Y3ZnN (Cmcm)

The starting structure is a calculated one from the Alexandria database (agm002165032).

r2SCAN: meta-GGA DFT (our DFT code), gave the structure
HSE06: hybrid DFT (our DFT code), at the r2SCAN geometry
PBEsol: plane-wave DFT (our DFT code), relaxed for itself
SevenNet-0: machine-learned potential, relaxed for itself

Computing times, on virtual CPUs of a shared AMD EPYC server
Method | k-points | One run
r2SCAN (our DFT code) | 9×9×4 | 1.7 min on 1 CPU
r2SCAN (VASP) | 9×9×4 | not given
PBEsol (our DFT code) | 9×9×4 | 60 s on 1 CPU
r2SCAN (our DFT code, second run) | 9×9×4 | 68 s on 1 CPU
HSE06 (our DFT code) | 9×9×4 | 64 s on 8 CPUs
SevenNet-0 | n/a | under 1 s on 1 CPU
One run is the wall time to compute the 10-atom cell from scratch, at fixed geometry with those k-points, plus any analysis of its bands, orbitals and charges, which differs between methods.

HSE06 tends to make a metal's bands too wide and its moments too large, so a GGA is often nearer to measurement. The density of states is a broadened average over interpolated bands, and can be 20% or more from the value at the Fermi level itself.

Property | r2SCAN | HSE06 | PBEsol | SevenNet-0
Formation energy (eV/atom) | −0.914 | n/a | −0.862 | −0.863
Volume per atom (Å³) | 21.46 | n/a | 20.65 | 21.48
Bulk modulus (GPa) | n/a | n/a | 78 | 59
Density of states within 0.4 eV of E_F (states/eV per atom) | 0.79 | 0.66 | 0.83 | n/a
Shear modulus (GPa) | n/a | n/a | 42 | 20
Debye temperature from elasticity (K) | n/a | n/a | 331 | 235

It has no band gap in r2SCAN, and the states at the Fermi level are mainly Y d. It has none in HSE06 either.

At 0 K, PBEsol finds no imaginary vibration at the zone centre.

The crystal is orthorhombic, Cmcm (No. 63), with a = 3.574 Å, b = 12.670 Å, c = 9.478 Å. Its sites are N 4a (0, 0, 0); Zn 4c (0, 0.2521, 1/4); Y 4c (0, 0.0541, 3/4), 8f (0, 0.6239, 0.054).